Crystal record: HfZrSbP (P-6m2)

HfZrSbP was built from HfZrAsP (P-6m2) by replacing As by Sb.

The geometry is from r2SCAN (our DFT code, 500 eV cutoff) under symmetry constraints. Values from the hybrid HSE06 (our DFT code) and PBEsol (our DFT code) follow a separate relaxation.

Computing times, on virtual CPUs of a shared AMD EPYC server
Method | k-points | One run
r2SCAN (our DFT code) | 13×13×3 | 89 s on 1 CPU
PBEsol (our DFT code) | 13×13×3 | 50 s on 1 CPU
rSCAN (VASP) | 13×13×3 | not given
TM (VASP) | 13×13×3 | not given
HSE06 (our DFT code) | 11×11×3 | 73 s on 8 CPUs
HISS (our DFT code) | 11×11×3 | 79 s on 8 CPUs
One run is the wall time to compute the 8-atom cell from scratch, at fixed geometry with those k-points, plus any analysis of its bands, orbitals and charges, which differs between methods.

The formation energy's elemental references include orthorhombic P. HSE06 tends to make a metal's bands too wide and its moments too large, so a GGA is often nearer to measurement. The density of states is a broadened average over interpolated bands, and can be 20% or more from the value at the Fermi level itself.

The crystal is hexagonal (P-6m2). Its primitive cell in POSCAR format:
HfZrSbP
1.0
3.8258 0 0
-1.9129 3.3132 0
0 0 13.2046
P Sb Zr Hf
2 2 2 2
Direct
0.6667 0.3333 0.2538
0.6667 0.3333 0.7462
0 0 0
0.3333 0.6667 0.5
0.3333 0.6667 0.1489
0.3333 0.6667 0.8511
0 0 0.3541
0 0 0.6459

At 0 K, PBEsol finds no imaginary vibration at the zone centre.

Formation energy (eV/atom): r2SCAN gives −1.201, HSE06 gives −1.226, PBEsol gives −1.146
Volume per atom (Å³): r2SCAN gives 20.92, HSE06 gives 20.68, PBEsol gives 20.31
Bulk modulus (GPa): r2SCAN gives 124, HSE06 gives 128, PBEsol gives 128
Density of states at E_F (states/eV per atom): r2SCAN gives 0.23, HSE06 gives 0.19, PBEsol gives 0.22
Shear modulus (GPa): r2SCAN gives 74, HSE06 gives 76, PBEsol gives 74
Debye temperature from elasticity (K): r2SCAN gives 357, HSE06 gives 361, PBEsol gives 355

It has no band gap in r2SCAN, and the states at the Fermi level are mainly Zr d and Hf d. It has none in HSE06 or HISS either.